Relaxed structures from a DFT study of interstitial Cr in Bi2Te3 (R-3m)

They can include metastable forms and reference structures, such as a clean host or a free molecule. Learned potentials proposed many of the starting structures, and made any amorphous part.

A periodic cell (Bi20CrTe30, charge +4), relaxed in r2SCAN+rVV10:
51
Lattice="-10.9873 3.8061 0 -2.1975 6.3435 -10.4599 -2.1975 -8.8809 -10.4599" pbc="T T T"
Te -4.419 -2.533 -20.879
Bi -13.154 -0.046 -18.891
Bi -8.739 0.041 -18.716
Te -13.206 2.523 -17.187
Te -10.987 -1.27 -17.073
Te -6.577 -1.286 -17.048
Te -11.02 1.31 -14.372
Te -13.172 -2.527 -14.31
Te -8.815 -2.478 -14.319
Te -4.39 -2.436 -14.313
Te -13.126 5.092 -14.314
Te -6.592 1.51 -14.227
Bi -10.931 3.76 -12.657
Bi -6.608 -3.751 -12.595
Bi -13.262 0.011 -12.635
Bi -8.927 -0.014 -12.597
Bi -10.998 -3.788 -12.504
Bi -4.318 0.035 -12.486
Bi -13.101 7.486 -12.509
Bi -6.542 3.942 -12.176
Te -4.429 -5.155 -10.591
Te -6.643 -1.195 -10.583
Te -13.181 2.569 -10.554
Te -8.765 -5.099 -10.496
Te -10.985 -1.255 -10.455
Te -10.996 6.31 -10.45
Te -6.565 6.416 -10.352
Te -8.803 2.522 -10.345
Te -4.341 2.533 -10.346
Bi -4.47 -2.544 -8.74
Bi -2.244 -6.538 -8.513
Bi -8.877 -2.433 -8.465
Bi -6.645 1.245 -8.428
Bi -2.098 1.252 -8.327
Bi -10.94 1.375 -8.329
Bi -4.391 5.005 -8.307
Bi -8.718 5.078 -8.295
Te -2.423 -3.69 -6.728
Te -4.42 -0.286 -6.677
Te -6.527 -3.72 -6.601
Te -8.827 -0.027 -6.639
Te -6.598 3.715 -6.599
Te -2.184 3.746 -6.611
Te -10.957 3.772 -6.55
Cr -4.329 -2.698 -5.274
Te -4.374 2.593 -3.854
Te -2.302 -1.436 -3.805
Te -6.354 -1.292 -3.791
Te -8.762 2.545 -3.759
Bi -2.231 1.305 -2.137
Bi -6.525 1.411 -1.981

A periodic cell (Bi20CrTe30, charge +4, atomic moments summing to 1.6 μB), relaxed in r2SCAN+rVV10:
51
Lattice="-10.9873 3.8061 0 -2.1975 6.3435 -10.4599 -2.1975 -8.8809 -10.4599" pbc="T T T"
Te -4.413 -2.524 -20.889
Bi -13.156 -0.017 -18.861
Bi -8.755 -0.021 -18.796
Te -13.194 2.508 -17.154
Te -10.985 -1.29 -17.069
Te -6.603 -1.341 -17.088
Te -13.184 -2.513 -14.313
Te -8.807 -2.472 -14.31
Te -4.385 -2.452 -14.328
Te -11.011 1.294 -14.339
Te -8.633 5.048 -14.267
Te -13.13 5.095 -14.3
Te -6.585 1.423 -14.218
Bi -6.604 -3.738 -12.596
Bi -13.251 0.013 -12.631
Bi -8.912 0.004 -12.56
Bi -10.972 3.753 -12.599
Bi -11.01 -3.787 -12.522
Bi -4.322 0.025 -12.504
Bi -13.12 7.515 -12.505
Bi -6.569 3.848 -12.259
Te -4.421 -5.14 -10.55
Te -8.763 -5.09 -10.503
Te -6.61 -1.235 -10.522
Te -13.153 2.562 -10.542
Te -10.981 6.332 -10.478
Te -10.99 -1.255 -10.449
Te -8.814 2.516 -10.383
Te -4.369 2.503 -10.404
Te -6.564 6.407 -10.38
Bi -4.408 -2.559 -8.65
Bi -2.245 -6.485 -8.464
Bi -8.854 -2.435 -8.438
Bi -6.658 1.244 -8.427
Bi -2.066 1.264 -8.373
Bi -10.994 1.326 -8.322
Bi -4.377 5.004 -8.335
Bi -8.722 5.066 -8.301
Te -2.337 -3.788 -6.661
Te -4.395 -0.159 -6.705
Te -6.534 -3.733 -6.643
Te -8.836 -0.025 -6.631
Te -6.594 3.725 -6.605
Te -2.174 3.739 -6.618
Te -10.959 3.781 -6.585
Cr -4.389 -2.546 -5.224
Te -2.257 -1.343 -3.821
Te -8.774 2.569 -3.777
Te -4.378 2.613 -3.837
Bi -2.225 1.307 -2.108
Bi -6.54 1.41 -2.005

A periodic cell (Bi20CrTe30, charge +2, atomic moments summing to 3.4 μB), relaxed in r2SCAN+rVV10:
51
Lattice="-10.9873 3.8061 0 -2.1975 6.3435 -10.4599 -2.1975 -8.8809 -10.4599" pbc="T T T"
Bi -13.167 -0.003 -18.885
Bi -8.765 -0.029 -18.847
Te -13.213 2.524 -17.156
Te -10.993 -1.272 -17.104
Te -6.617 -1.308 -17.097
Te -13.17 -2.493 -14.298
Te -8.795 -2.464 -14.296
Te -4.37 -2.443 -14.3
Te -10.979 1.328 -14.321
Te -13.146 5.123 -14.292
Te -6.586 1.355 -14.171
Bi -6.587 -3.741 -12.577
Bi -13.213 0.036 -12.591
Bi -10.964 3.786 -12.574
Bi -10.997 -3.762 -12.518
Bi -8.87 0.008 -12.536
Bi -4.347 0.031 -12.491
Bi -13.11 7.552 -12.514
Bi -6.569 3.829 -12.297
Te -8.764 -5.056 -10.5
Te -4.404 -5.094 -10.536
Te -6.628 -1.222 -10.514
Te -13.141 2.562 -10.521
Te -10.958 6.365 -10.494
Te -2.215 -8.855 -10.443
Te -11.011 -1.248 -10.447
Te -4.351 2.534 -10.426
Te -8.828 2.552 -10.418
Te -6.578 6.401 -10.406
Bi -4.415 -2.522 -8.644
Bi -2.248 -6.46 -8.478
Bi -8.859 -2.431 -8.431
Bi -11.005 1.33 -8.365
Bi -6.63 1.28 -8.447
Bi -2.112 1.301 -8.406
Bi -4.39 5.053 -8.365
Bi -8.755 5.08 -8.35
Te -4.391 -0.053 -6.768
Te -2.327 -3.79 -6.702
Te -6.561 -3.75 -6.701
Te -8.822 -0.005 -6.65
Te -10.99 3.788 -6.621
Te -6.607 3.755 -6.641
Te -2.185 3.774 -6.646
Cr -4.401 -2.527 -5.241
Te -2.232 -1.288 -3.787
Te -6.458 -1.246 -3.778
Te -8.753 2.592 -3.788
Te -4.365 2.619 -3.845
Bi -2.216 1.337 -2.098
Bi -6.536 1.429 -2.002

A periodic cell (Bi20CrTe30, atomic moments summing to 3.4 μB), relaxed in r2SCAN+rVV10:
51
Lattice="-10.9873 3.8061 0 -2.1975 6.3435 -10.4599 -2.1975 -8.8809 -10.4599" pbc="T T T"
Bi -8.773 -0.054 -18.875
Bi -13.185 -0.01 -18.884
Te -11 -1.293 -17.121
Te -6.613 -1.313 -17.105
Te -13.207 2.496 -17.134
Te -8.816 2.487 -17.083
Te -13.167 -2.502 -14.283
Te -8.774 -2.48 -14.265
Te -4.367 -2.484 -14.261
Te -10.966 1.306 -14.249
Te -6.571 1.343 -14.241
Te -13.144 5.094 -14.247
Bi -10.995 -3.788 -12.517
Bi -6.588 -3.797 -12.536
Bi -13.184 0.001 -12.545
Bi -8.797 -0.003 -12.485
Bi -4.364 0.007 -12.474
Bi -10.989 3.789 -12.486
Bi -6.548 3.842 -12.451
Bi -13.182 7.59 -12.545
Te -2.202 -8.873 -10.46
Te -8.785 -5.065 -10.471
Te -4.392 -5.138 -10.526
Te -13.182 2.53 -10.465
Te -10.993 6.352 -10.478
Te -10.984 -1.278 -10.445
Te -6.588 -1.27 -10.447
Te -8.787 2.543 -10.44
Te -4.379 2.534 -10.449
Te -6.589 6.366 -10.436
Bi -4.381 -2.669 -8.457
Bi -2.214 -6.419 -8.438
Bi -8.803 -2.524 -8.413
Bi -6.598 1.243 -8.406
Bi -10.971 1.273 -8.4
Bi -2.183 1.26 -8.385
Bi -8.795 5.074 -8.393
Bi -4.395 5.053 -8.396
Te -6.625 3.766 -6.67
Te -2.2 3.782 -6.658
Te -2.187 -3.878 -6.648
Te -8.811 -0.041 -6.65
Te -4.418 0.122 -6.564
Te -11.008 3.76 -6.644
Cr -4.409 -2.449 -5.433
Te -2.214 -1.321 -3.912
Te -6.532 -1.232 -3.79
Te -8.767 2.578 -3.801
Te -4.379 2.605 -3.829
Bi -2.215 1.349 -2.056
Bi -6.574 1.34 -2.04

A periodic cell (Bi20CrTe30, charge -2, atomic moments summing to 3.4 μB), relaxed in r2SCAN+rVV10:
51
Lattice="-10.9873 3.8061 0 -2.1975 6.3435 -10.4599 -2.1975 -8.8809 -10.4599" pbc="T T T"
Te -4.395 -2.522 -20.899
Bi -13.174 -0.014 -18.871
Bi -8.755 -0.019 -18.86
Te -10.967 -1.299 -17.084
Te -6.594 -1.316 -17.066
Te -13.207 2.5 -17.103
Te -8.788 2.534 -16.919
Te -13.198 -2.505 -14.304
Te -8.798 -2.472 -14.305
Te -4.401 -2.459 -14.323
Te -11.004 1.347 -14.343
Te -6.6 1.335 -14.286
Te -13.175 5.149 -14.291
Bi -6.6 -3.784 -12.563
Bi -13.183 0.008 -12.563
Bi -10.992 -3.788 -12.516
Bi -8.822 0.01 -12.509
Bi -4.372 0.026 -12.51
Bi -10.992 3.801 -12.544
Bi -6.536 3.922 -12.459
Bi -13.175 7.638 -12.515
Te -8.783 -5.083 -10.486
Te -4.406 -5.123 -10.528
Te -10.999 -1.275 -10.477
Te -6.613 -1.261 -10.491
Te -2.199 -1.283 -10.463
Te -8.783 2.552 -10.461
Te -4.366 2.532 -10.431
Te -10.974 6.352 -10.448
Te -6.577 6.391 -10.402
Bi -4.443 -2.661 -8.468
Bi -2.221 -6.37 -8.397
Bi -8.798 -2.559 -8.412
Bi -6.606 1.243 -8.411
Bi -10.976 1.274 -8.379
Bi -2.158 1.259 -8.414
Bi -8.785 5.069 -8.364
Bi -4.381 5.057 -8.363
Te -8.793 -0.073 -6.632
Te -4.38 -0.057 -6.636
Te -10.963 3.728 -6.582
Te -6.579 3.729 -6.601
Te -2.183 3.748 -6.622
Te -2.191 -3.838 -6.542
Cr -4.396 -2.542 -5.248
Te -2.201 -1.276 -4.017
Te -6.586 -1.238 -3.92
Te -4.383 2.589 -3.858
Te -8.765 2.576 -3.82
Bi -6.563 1.3 -2.069
Bi -2.222 1.287 -2.068

A periodic cell (Bi20CrTe30, charge -4), relaxed in r2SCAN+rVV10:
51
Lattice="-10.9873 3.8061 0 -2.1975 6.3435 -10.4599 -2.1975 -8.8809 -10.4599" pbc="T T T"
Bi -13.251 -0.057 -18.88
Bi -8.743 0.131 -18.943
Te -10.985 -1.299 -17.187
Te -6.603 -1.192 -17.196
Te -13.224 2.578 -17.238
Te -13.179 -2.636 -14.419
Te -4.46 -2.461 -14.401
Te -10.963 1.358 -14.424
Te -8.802 -2.509 -14.336
Te -6.712 1.335 -14.312
Te -13.086 5.148 -14.244
Bi -13.19 0.012 -12.771
Bi -8.836 -0.017 -12.57
Bi -4.422 0.043 -12.601
Bi -10.877 3.795 -12.561
Bi -11.015 -3.754 -12.541
Bi -6.605 -3.745 -12.527
Bi -13.138 7.627 -12.46
Bi -6.646 3.725 -12.353
Te -13.182 2.451 -10.898
Te -4.355 -4.969 -10.575
Te -11.024 -1.276 -10.644
Te -6.65 -1.192 -10.611
Te -8.804 -5.046 -10.516
Te -4.407 2.518 -10.503
Te -2.202 -8.791 -10.419
Te -8.761 2.432 -10.389
Te -10.991 6.245 -10.402
Te -6.576 6.307 -10.413
Bi -8.762 -2.483 -8.471
Bi -3.941 -2.135 -8.475
Bi -2.166 -6.088 -8.417
Bi -8.812 4.999 -8.374
Bi -2.439 0.751 -8.285
Bi -6.468 1.026 -8.321
Bi -11.542 1.282 -8.325
Bi -4.348 5.056 -8.341
Te -6.51 -3.706 -6.856
Te -8.833 -0.045 -6.733
Te -6.575 3.67 -6.682
Te -2.184 3.738 -6.693
Cr -2.191 -1.38 -6.358
Te -10.934 3.612 -6.289
Te -2.28 -3.906 -6.048
Te -4.291 0.176 -5.998
Te -6.516 -1.221 -3.799
Te -8.722 2.478 -3.774
Te -2.217 -1.253 -3.689
Te -4.383 2.617 -3.743
Bi -6.61 1.228 -1.98
Bi -2.196 1.39 -1.978

A periodic cell (Bi20CrTe30, charge -4, atomic moments summing to 2 μB), relaxed in r2SCAN+rVV10:
51
Lattice="-10.9873 3.8061 0 -2.1975 6.3435 -10.4599 -2.1975 -8.8809 -10.4599" pbc="T T T"
Te -4.388 -2.516 -20.865
Bi -8.768 -0.031 -18.862
Bi -13.186 -0.03 -18.849
Te -10.941 -1.286 -17.082
Te -6.587 -1.302 -17.065
Te -13.217 2.522 -17.102
Te -8.773 2.555 -16.988
Te -13.174 -2.626 -14.371
Te -8.777 -2.488 -14.273
Te -4.409 -2.484 -14.297
Te -11.051 1.329 -14.33
Te -6.615 1.381 -14.331
Te -13.191 5.153 -14.289
Bi -13.219 -0.016 -12.591
Bi -11.004 3.794 -12.551
Bi -10.982 -3.779 -12.513
Bi -6.591 -3.816 -12.529
Bi -8.803 0.052 -12.507
Bi -4.401 0.055 -12.52
Bi -6.568 3.955 -12.472
Bi -13.187 7.667 -12.49
Te -8.776 -5.117 -10.477
Te -4.392 -5.138 -10.546
Te -10.997 -1.263 -10.47
Te -2.206 -1.3 -10.496
Te -6.625 -1.245 -10.482
Te -8.786 2.553 -10.468
Te -4.371 2.527 -10.428
Te -10.983 6.342 -10.432
Te -6.557 6.357 -10.406
Bi -8.801 -2.598 -8.469
Bi -2.213 -6.369 -8.393
Bi -4.416 -2.646 -8.444
Bi -6.588 1.203 -8.383
Bi -2.184 1.182 -8.403
Bi -10.985 1.317 -8.357
Bi -8.782 5.064 -8.352
Bi -4.376 5.041 -8.344
Te -8.805 -0.082 -6.637
Te -6.59 3.727 -6.594
Te -2.164 3.735 -6.611
Te -2.165 -3.795 -6.542
Te -10.933 3.787 -6.518
Te -4.386 0.146 -6.426
Cr -4.394 -2.44 -5.446
Te -6.574 -1.307 -4.015
Te -2.234 -1.278 -4.005
Te -4.388 2.56 -3.868
Te -8.751 2.557 -3.793
Bi -6.552 1.234 -2.094
Bi -2.191 1.299 -2.073

A periodic cell (Bi20CrTe30, charge -3, atomic moments summing to 1.2 μB), relaxed in r2SCAN+rVV10:
51
Lattice="-10.9873 3.8061 0 -2.1975 6.3435 -10.4599 -2.1975 -8.8809 -10.4599" pbc="T T T"
Bi -13.216 -0.062 -18.884
Bi -8.76 0.083 -18.905
Te -10.972 -1.276 -17.154
Te -6.609 -1.271 -17.163
Te -13.225 2.532 -17.216
Te -4.445 -2.467 -14.384
Te -10.985 1.354 -14.376
Te -13.167 -2.536 -14.336
Te -8.808 -2.504 -14.319
Te -6.669 1.337 -14.315
Te -13.142 5.108 -14.311
Te -8.755 5.103 -14.249
Bi -13.212 0.08 -12.664
Bi -6.611 -3.78 -12.566
Bi -8.809 -0.018 -12.557
Bi -4.432 0.023 -12.59
Bi -11.003 -3.721 -12.487
Bi -10.947 3.775 -12.528
Bi -13.137 7.569 -12.548
Bi -6.624 3.734 -12.386
Te -2.27 -1.312 -10.671
Te -4.389 -5.006 -10.552
Te -6.63 -1.233 -10.57
Te -2.203 -8.872 -10.458
Te -8.79 -5.036 -10.493
Te -11.045 -1.235 -10.547
Te -4.373 2.486 -10.479
Te -8.802 2.492 -10.431
Te -10.963 6.289 -10.445
Te -6.554 6.313 -10.42
Bi -2.207 -6.367 -8.519
Bi -8.796 -2.47 -8.448
Bi -6.562 1.112 -8.442
Bi -4.361 4.998 -8.358
Bi -8.75 5.056 -8.391
Bi -4.145 -2.409 -8.319
Bi -11.301 1.37 -8.293
Bi -2.199 0.951 -8.239
Te -6.579 -3.761 -6.741
Te -8.853 -0.005 -6.686
Te -6.583 3.699 -6.68
Te -2.17 3.757 -6.647
Cr -2.175 -1.321 -6.465
Te -2.231 -4.018 -6.35
Te -10.837 3.864 -6.289
Te -4.425 0.181 -6.197
Te -8.715 2.526 -3.786
Te -4.373 2.581 -3.825
Te -2.22 -1.252 -3.733
Bi -6.591 1.239 -2.015
Bi -2.195 1.422 -1.996

A periodic cell (Bi20CrTe30, charge -1, atomic moments summing to 2.7 μB), relaxed in r2SCAN+rVV10:
51
Lattice="-10.9873 3.8061 0 -2.1975 6.3435 -10.4599 -2.1975 -8.8809 -10.4599" pbc="T T T"
Te -4.397 -2.535 -20.915
Bi -13.173 -0.01 -18.887
Bi -8.779 -0.04 -18.86
Te -10.992 -1.294 -17.129
Te -6.618 -1.309 -17.111
Te -13.219 2.507 -17.144
Te -8.792 2.583 -17.007
Te -13.162 -2.521 -14.271
Te -8.771 -2.497 -14.265
Te -10.976 1.309 -14.254
Te -6.561 1.344 -14.279
Te -4.379 -2.501 -14.249
Te -13.147 5.101 -14.242
Bi -10.981 -3.798 -12.512
Bi -6.591 -3.8 -12.527
Bi -13.196 -0.006 -12.531
Bi -8.781 0.02 -12.512
Bi -4.39 0.029 -12.495
Bi -10.989 3.784 -12.491
Bi -13.18 7.597 -12.533
Bi -6.56 3.931 -12.436
Te -8.78 -5.087 -10.473
Te -4.411 -5.135 -10.514
Te -10.978 -1.282 -10.458
Te -6.599 -1.266 -10.456
Te -2.207 -1.284 -10.475
Te -8.774 2.537 -10.455
Te -4.391 2.537 -10.458
Te -10.997 6.348 -10.473
Te -6.583 6.383 -10.423
Bi -2.223 -6.411 -8.446
Bi -4.404 -2.651 -8.419
Bi -8.787 -2.553 -8.423
Bi -6.589 1.225 -8.412
Bi -10.974 1.265 -8.42
Bi -2.195 1.259 -8.385
Bi -8.79 5.068 -8.395
Bi -4.397 5.058 -8.392
Te -8.818 -0.048 -6.672
Te -11.006 3.754 -6.661
Te -6.625 3.763 -6.671
Te -2.197 3.776 -6.662
Te -2.194 -3.866 -6.642
Te -4.417 0.14 -6.512
Cr -4.359 -2.452 -5.388
Te -6.55 -1.278 -3.863
Te -2.197 -1.308 -3.917
Te -8.757 2.556 -3.792
Te -4.385 2.569 -3.829
Bi -6.56 1.288 -2.067
Bi -2.222 1.344 -2.044

A periodic cell (Bi20CrTe30, charge -1, atomic moments summing to 4 μB), relaxed in r2SCAN+rVV10:
51
Lattice="-10.9873 3.8061 0 -2.1975 6.3435 -10.4599 -2.1975 -8.8809 -10.4599" pbc="T T T"
Bi -13.189 -0.008 -18.889
Bi -8.781 -0.046 -18.878
Te -11.001 -1.286 -17.136
Te -6.624 -1.293 -17.11
Te -13.216 2.508 -17.132
Te -8.801 2.514 -17.077
Te -13.173 -2.501 -14.273
Te -8.779 -2.494 -14.264
Te -4.375 -2.48 -14.269
Te -10.968 1.307 -14.255
Te -8.743 5.097 -14.252
Te -6.582 1.323 -14.224
Te -13.142 5.098 -14.246
Bi -11.002 -3.785 -12.506
Bi -6.59 -3.788 -12.547
Bi -13.179 0 -12.546
Bi -8.807 -0.012 -12.483
Bi -4.377 0.01 -12.485
Bi -10.991 3.792 -12.494
Bi -13.177 7.598 -12.527
Bi -6.554 3.849 -12.43
Te -2.206 -8.873 -10.457
Te -8.79 -5.055 -10.478
Te -4.399 -5.138 -10.523
Te -10.999 -1.277 -10.452
Te -10.973 6.357 -10.473
Te -6.588 -1.266 -10.445
Te -2.196 -1.277 -10.445
Te -8.78 2.535 -10.445
Te -4.379 2.538 -10.444
Te -6.58 6.38 -10.443
Bi -4.397 -2.675 -8.515
Bi -2.216 -6.392 -8.417
Bi -8.809 -2.534 -8.407
Bi -6.591 1.239 -8.393
Bi -10.962 1.281 -8.394
Bi -2.179 1.261 -8.408
Bi -8.789 5.07 -8.399
Bi -4.394 5.057 -8.381
Te -11 3.773 -6.655
Te -6.613 3.772 -6.651
Te -2.196 3.788 -6.661
Te -2.179 -3.856 -6.633
Te -8.807 -0.037 -6.644
Te -4.397 0.081 -6.613
Cr -4.396 -2.497 -5.372
Te -2.199 -1.355 -3.921
Te -8.776 2.58 -3.8
Te -4.371 2.597 -3.828
Bi -6.574 1.334 -2.059
Bi -2.214 1.325 -2.07

A periodic cell (Bi20CrTe30, charge +1, atomic moments summing to 4.1 μB), relaxed in r2SCAN+rVV10:
51
Lattice="-10.9873 3.8061 0 -2.1975 6.3435 -10.4599 -2.1975 -8.8809 -10.4599" pbc="T T T"
Bi -13.174 0.004 -18.883
Bi -8.775 -0.016 -18.856
Te -10.995 -1.278 -17.114
Te -6.615 -1.299 -17.105
Te -13.211 2.524 -17.148
Te -13.171 -2.49 -14.291
Te -8.788 -2.466 -14.287
Te -4.37 -2.45 -14.289
Te -10.977 1.335 -14.303
Te -13.153 5.14 -14.287
Te -6.581 1.35 -14.219
Te -8.73 5.121 -14.226
Bi -6.591 -3.754 -12.561
Bi -13.196 0.029 -12.57
Bi -10.992 -3.769 -12.518
Bi -8.851 0.02 -12.531
Bi -4.352 0.038 -12.503
Bi -10.991 3.821 -12.55
Bi -13.135 7.601 -12.506
Bi -6.573 3.845 -12.351
Te -2.197 -8.864 -10.46
Te -4.399 -5.075 -10.511
Te -8.781 -5.048 -10.482
Te -11.009 -1.243 -10.463
Te -6.616 -1.231 -10.502
Te -13.164 2.558 -10.499
Te -10.96 6.361 -10.478
Te -4.363 2.543 -10.439
Te -8.805 2.555 -10.443
Te -6.581 6.384 -10.431
Bi -4.409 -2.537 -8.59
Bi -2.226 -6.409 -8.454
Bi -8.834 -2.483 -8.437
Bi -10.979 1.298 -8.39
Bi -6.625 1.274 -8.435
Bi -2.128 1.288 -8.41
Bi -8.771 5.084 -8.374
Bi -4.387 5.066 -8.382
Te -6.596 -3.787 -6.687
Te -2.255 -3.811 -6.714
Te -8.815 -0.022 -6.656
Te -4.396 -0.045 -6.72
Te -6.605 3.764 -6.653
Te -2.194 3.775 -6.655
Te -10.989 3.783 -6.636
Cr -4.401 -2.526 -5.241
Te -2.194 -1.253 -3.798
Te -8.756 2.593 -3.794
Te -4.367 2.608 -3.838
Bi -2.206 1.322 -2.089
Bi -6.558 1.378 -2.026

A periodic cell (Bi20CrTe30, charge +3, atomic moments summing to 2.7 μB), relaxed in r2SCAN+rVV10:
51
Lattice="-10.9873 3.8061 0 -2.1975 6.3435 -10.4599 -2.1975 -8.8809 -10.4599" pbc="T T T"
Te -4.413 -2.531 -20.892
Bi -13.165 -0.022 -18.875
Bi -8.759 -0.052 -18.828
Te -13.202 2.513 -17.16
Te -10.994 -1.285 -17.086
Te -6.607 -1.33 -17.093
Te -13.174 -2.519 -14.299
Te -8.8 -2.482 -14.299
Te -4.378 -2.449 -14.309
Te -10.994 1.305 -14.333
Te -13.12 5.096 -14.29
Te -6.579 1.416 -14.19
Te -8.63 5.066 -14.223
Bi -6.592 -3.745 -12.584
Bi -13.237 0.017 -12.622
Bi -10.962 3.752 -12.583
Bi -11.004 -3.784 -12.511
Bi -8.898 -0.008 -12.55
Bi -4.313 0.027 -12.483
Bi -13.105 7.514 -12.497
Bi -6.56 3.829 -12.244
Te -8.766 -5.081 -10.497
Te -4.408 -5.132 -10.546
Te -10.99 -1.259 -10.453
Te -6.62 -1.229 -10.531
Te -13.146 2.556 -10.542
Te -10.98 6.334 -10.47
Te -8.822 2.517 -10.38
Te -4.358 2.5 -10.395
Te -6.575 6.402 -10.384
Bi -4.419 -2.552 -8.673
Bi -2.255 -6.497 -8.484
Bi -8.869 -2.437 -8.44
Bi -6.664 1.245 -8.442
Bi -2.083 1.279 -8.38
Bi -11.003 1.326 -8.336
Bi -4.389 5.019 -8.345
Bi -8.732 5.062 -8.309
Te -2.348 -3.801 -6.702
Te -6.528 -3.749 -6.686
Te -4.4 -0.15 -6.733
Te -8.843 -0.024 -6.638
Te -6.6 3.722 -6.622
Te -2.186 3.749 -6.629
Te -10.973 3.775 -6.594
Cr -4.392 -2.546 -5.229
Te -2.257 -1.328 -3.782
Te -8.766 2.563 -3.77
Te -4.375 2.601 -3.832
Bi -2.222 1.331 -2.089
Bi -6.531 1.424 -1.983

A periodic cell (Bi38CrTe57, charge +2, atomic moments summing to 3.4 μB), relaxed in r2SCAN+rVV10:
96
Lattice="-4.3949 10.1496 -10.4599 -15.3822 3.8061 0 -4.3949 12.687 10.4599" pbc="T T T"
Te -4.403 10.144 -10.452
Bi -17.596 12.681 -8.431
Bi -13.203 12.651 -8.426
Bi -8.793 12.702 -8.375
Te -4.374 7.592 -6.708
Te -15.387 11.411 -6.726
Te -10.99 11.42 -6.706
Te -6.575 11.425 -6.713
Te -17.574 15.225 -6.746
Te -13.201 15.197 -6.741
Te -8.815 15.255 -6.736
Te -6.593 6.345 -3.754
Te -13.209 10.17 -3.754
Te -8.799 10.161 -3.759
Te -4.399 10.153 -3.763
Te -6.599 13.991 -3.76
Te -17.59 17.774 -3.752
Te -11.01 6.336 -3.749
Te -17.579 10.156 -3.734
Te -15.425 13.997 -3.735
Te -10.996 14.001 -3.738
Te -8.769 17.774 -3.722
Te -13.182 17.866 -3.669
Bi -8.79 5.06 -2.087
Bi -11.002 8.885 -2.082
Bi -6.591 8.881 -2.075
Bi -13.211 12.722 -2.084
Bi -8.787 12.701 -2.075
Bi -19.791 16.501 -2.092
Bi -13.181 5.078 -2.015
Bi -4.38 5.112 -2.033
Bi -15.368 8.887 -2.03
Bi -17.604 12.681 -2.042
Bi -15.436 16.514 -2.016
Bi -10.901 16.502 -1.995
Bi -6.579 16.503 -2.026
Bi -17.593 20.265 -2.009
Bi -8.735 20.283 -1.989
Bi -13.132 20.312 -1.749
Te -8.8 7.572 -0.065
Te -11.03 11.443 -0.068
Te -10.981 3.807 0.005
Te -6.594 3.806 0
Te -2.206 3.804 -0.006
Te -13.182 7.617 -0.009
Te -4.421 7.628 -0.001
Te -15.389 11.426 -0.014
Te -6.58 11.434 -0.045
Te -17.609 15.238 0.001
Te -13.187 15.233 0.002
Te -8.791 15.215 -0.001
Te -19.753 19.016 -0.002
Te -15.398 19.016 0.043
Te -21.968 22.83 0.009
Te -17.556 22.822 -0.001
Te -10.946 19.005 0.065
Te -13.175 22.874 0.063
Bi -8.844 10.135 1.749
Bi -15.389 6.34 2.014
Bi -11.001 6.297 1.992
Bi -6.665 6.296 2.007
Bi -17.613 10.156 2.008
Bi -13.241 10.165 1.985
Bi -4.384 10.185 2.006
Bi -15.398 13.946 2.026
Bi -11.075 13.946 1.997
Bi -6.544 13.934 2.019
Bi -19.756 21.574 2.041
Bi -13.19 17.745 2.075
Bi -8.765 17.726 2.082
Bi -17.572 17.755 2.087
Bi -15.387 21.569 2.075
Bi -10.977 21.562 2.081
Te -15.39 8.888 3.7
Te -10.949 8.907 3.662
Te -6.713 8.934 3.691
Te -8.798 12.574 3.672
Te -17.598 12.684 3.714
Te -13.207 12.672 3.721
Te -10.976 16.449 3.74
Te -6.552 16.454 3.736
Te -19.768 16.479 3.752
Te -15.383 16.46 3.757
Te -17.579 20.292 3.76
Te -13.18 20.286 3.758
Cr -8.79 10.137 5.231
Te -15.369 11.422 6.743
Te -13.16 15.195 6.733
Te -8.782 15.253 6.741
Te -19.785 19.031 6.746
Te -10.866 11.361 6.766
Te -6.633 11.389 6.796
Te -17.574 15.219 6.758
Bi -15.351 13.95 8.449
Bi -10.918 14.002 8.453
Bi -6.583 14.003 8.465
